Relaxed structures: SrLaCuO4

Biaxial strain was applied to SrLaCuO4 in the (001) plane. Positive strain is tensile. Indices refer to the conventional cell of the ordered crystal (Cmmm). On the tetragonal axes of the simpler crystal in which Sr and La aren't told apart, (001) is of the type {110}. The atoms and the rest of the lattice relaxed, so that the only stress is the imposed one.

SrLaCuO4 (Cmmm), -0.8% biaxial strain in the (001) plane, relaxed in r2SCAN (VASP):
{"group": "Cmmm", "cell": {"a": 5.376, "b": 12.498, "c": 5.446}, "sites": [["Cu", "2b", 0, 0.5, 0], ["Cu", "2d", 0, 0, 0.5], ["La", "4i", 0, 0.1391, 0], ["O", "4i", 0, 0.3257, 0], ["O", "4j", 0, 0.1603, 0.5], ["O", "8o", 0.2462, 0, 0.2418], ["Sr", "4j", 0, 0.3606, 0.5]]}

SrLaCuO4 (Cmmm), -0.8% biaxial strain in the (001) plane, relaxed in PBEsol (Quantum ESPRESSO) (doubtful):
{"group": "Cmmm", "cell": {"a": 5.357, "b": 12.337, "c": 5.427}, "sites": [["Cu", "2a", 0, 0, 0], ["Cu", "2c", 0, 0.5, 0.5], ["La", "4i", 0, 0.3611, 0], ["O", "4i", 0, 0.173, 0], ["O", "4j", 0, 0.3386, 0.5], ["O", "8o", 0.2457, 0.5, 0.2419], ["Sr", "4j", 0, 0.1394, 0.5]]}

SrLaCuO4 (Cmmm), -1.6% biaxial strain in the (001) plane, relaxed in r2SCAN (VASP):
{"group": "Cmmm", "cell": {"a": 5.332, "b": 12.397, "c": 5.487}, "sites": [["Cu", "2a", 0, 0, 0], ["Cu", "2c", 0, 0.5, 0.5], ["La", "4i", 0, 0.361, 0], ["O", "4i", 0, 0.1736, 0], ["O", "4j", 0, 0.3394, 0.5], ["O", "8o", 0.2462, 0.5, 0.2418], ["Sr", "4j", 0, 0.1395, 0.5]]}

SrLaCuO4 (Cmmm), -1.6% biaxial strain in the (001) plane, relaxed in PBEsol (Quantum ESPRESSO) (doubtful):
{"group": "Cmmm", "cell": {"a": 5.314, "b": 12.237, "c": 5.469}, "sites": [["Cu", "2a", 0, 0, 0], ["Cu", "2c", 0, 0.5, 0.5], ["La", "4i", 0, 0.3611, 0], ["O", "4i", 0, 0.1723, 0], ["O", "4j", 0, 0.3382, 0.5], ["O", "8o", 0.2458, 0.5, 0.2421], ["Sr", "4j", 0, 0.1394, 0.5]]}

SrLaCuO4 (Cmmm), -2.4% biaxial strain in the (001) plane, relaxed in r2SCAN (VASP):
{"group": "Cmmm", "cell": {"a": 5.289, "b": 12.297, "c": 5.529}, "sites": [["Cu", "2b", 0, 0.5, 0], ["Cu", "2d", 0, 0, 0.5], ["La", "4i", 0, 0.139, 0], ["O", "4i", 0, 0.3271, 0], ["O", "4j", 0, 0.1609, 0.5], ["O", "8o", 0.2463, 0, 0.2419], ["Sr", "4j", 0, 0.3605, 0.5]]}

SrLaCuO4 (Cmmm), -2.4% biaxial strain in the (001) plane, relaxed in PBEsol (Quantum ESPRESSO) (doubtful):
{"group": "Cmmm", "cell": {"a": 5.271, "b": 12.138, "c": 5.515}, "sites": [["Cu", "2a", 0, 0, 0], ["Cu", "2c", 0, 0.5, 0.5], ["La", "4i", 0, 0.3611, 0], ["O", "4i", 0, 0.1718, 0], ["O", "4j", 0, 0.338, 0.5], ["O", "8o", 0.2459, 0.5, 0.2422], ["Sr", "4j", 0, 0.1394, 0.5]]}

SrLaCuO4 (Cmmm), -2.4% biaxial strain in the (001) plane, other dimensions held, relaxed in r2SCAN (VASP):
{"group": "Cmmm", "cell": {"a": 5.289, "b": 12.297, "c": 5.405}, "sites": [["Cu", "2b", 0, 0.5, 0], ["Cu", "2d", 0, 0, 0.5], ["La", "4i", 0, 0.1396, 0], ["O", "4i", 0, 0.3272, 0], ["O", "4j", 0, 0.1617, 0.5], ["O", "8o", 0.2464, 0, 0.243], ["Sr", "4j", 0, 0.3602, 0.5]]}

SrLaCuO4 (Cmmm), -2.4% biaxial strain in the (001) plane, other dimensions held, relaxed in PBEsol (Quantum ESPRESSO) (doubtful):
{"group": "Cmmm", "cell": {"a": 5.271, "b": 12.138, "c": 5.385}, "sites": [["Cu", "2a", 0, 0, 0], ["Cu", "2c", 0, 0.5, 0.5], ["La", "4i", 0, 0.3605, 0], ["O", "4i", 0, 0.1717, 0], ["O", "4j", 0, 0.3371, 0.5], ["O", "8o", 0.2461, 0.5, 0.2433], ["Sr", "4j", 0, 0.1396, 0.5]]}
